Relaxed structures: CaC2

In CaC2, every Ca atom was replaced by Mg, Sr or Ba. Each began in the structure of CaC2, and the atoms and the lattice relaxed within its symmetry.

CaC2 (I4/mmm), relaxed in PBE (VASP):
{"group": "I4/mmm", "cell": {"a": 3.895, "c": 6.398}, "sites": [["C", "4e", 0, 0, 0.4014], ["Ca", "2a", 0, 0, 0]]}

MgC2 (I4/mmm), relaxed in PBE (VASP):
{"group": "I4/mmm", "cell": {"a": 3.646, "c": 5.627}, "sites": [["C", "4e", 0, 0, 0.3881], ["Mg", "2a", 0, 0, 0]]}

BaC2 (I4/mmm), unstable to distortion according to a learned potential, relaxed in PBE (VASP):
{"group": "I4/mmm", "cell": {"a": 4.408, "c": 7.269}, "sites": [["Ba", "2a", 0, 0, 0], ["C", "4e", 0, 0, 0.413]]}

SrC2 (I4/mmm), held on the lattice of CaC2, relaxed in PBE (VASP):
{"group": "I4/mmm", "cell": {"a": 3.895, "c": 6.398}, "sites": [["C", "4e", 0, 0, 0.4023], ["Sr", "2a", 0, 0, 0]]}
